Hexagonal RbZn5 from first principles

RbZn5 was derived from RbAu5 (P6/mmm) by replacing Au by Zn.

We optimised the atoms and lattice with plane-wave r2SCAN in our DFT code, keeping the symmetry. For comparison we relaxed it with PBEsol (our DFT code).

Computing times, on virtual CPUs of a shared AMD EPYC server
Method | k-points | One run
r2SCAN (our DFT code) | 8×8×9 | 34 s on 1 CPU
PBEsol (our DFT code) | 8×8×9 | 19 s on 1 CPU
r2SCAN+SOC (our DFT code) | 8×8×9 | 64 s on 1 CPU
HSE06 (our DFT code) | 7×7×7 | 35 s on 4 CPUs
One run is the wall time to compute the 6-atom cell from scratch, at fixed geometry with those k-points, plus any analysis of its bands, orbitals and charges, which differs between methods.

The plasma energy is the unscreened one, from the bands' slopes on the Fermi surface, which was sampled on a fine grid of its own, and not on the k-mesh. It is not the plasmon's energy, which is shifted by transitions between bands. Among metals that have been measured, Drude fits to optical data mostly come within 10% of such values for simple and noble metals. They are up to about 40% lower for transition metals and their compounds, and lower still for strongly correlated ones. The mean over directions is a root mean square, and can be far from the value in any one direction: here the values in the basal plane and along c differ by a factor of up to 1.9. The resistivity is only the part that phonons cause in a perfect, ordered crystal, by the Boltzmann equation with harmonic phonons and no thermal expansion. In tests, half of 74 compounds measured 1.1 to 2 times r2SCAN's value, or 1.2 to 2.1 times PBEsol's, in part from their defects. A quarter measured more, carbides often several times as much, and a few about a third less than was computed. The mean over directions is the inverse of the mean conductivity, and is near a polycrystal's value.

Property | Method and value
Formation energy (eV/atom) | r2SCAN gives 0.099, PBEsol gives 0.115
Volume per atom (Å³) | r2SCAN gives 20.05, PBEsol gives 19.52
Resistivity from phonons at 300 K (mean over directions), in μΩ cm | PBEsol gives 34.2
Drude plasma energy (mean over directions), in eV | r2SCAN gives 6.20, PBEsol gives 6.18

It has no band gap in r2SCAN, and the states at the Fermi level are mainly Zn p. It has none in HSE06 either. BEEF-vdW in the program VASP disagrees on the volume per atom, giving 22.77 Å³.

At 0 K, PBEsol finds no imaginary vibration in a supercell of 72 atoms. In r2SCAN it is unstable against its elements.

data_RbZn5
_symmetry_space_group_name_H-M 'P6/mmm'
_symmetry_Int_Tables_number 191
_cell_length_a 5.766
_cell_length_b 5.766
_cell_length_c 4.178
_cell_angle_alpha 90
_cell_angle_beta 90
_cell_angle_gamma 120
loop_
_atom_site_label
_atom_site_fract_x
_atom_site_fract_y
_atom_site_fract_z
Rb1 0 0 0
Zn1 0.3333 0.6667 0
Zn2 0 0.5 0.5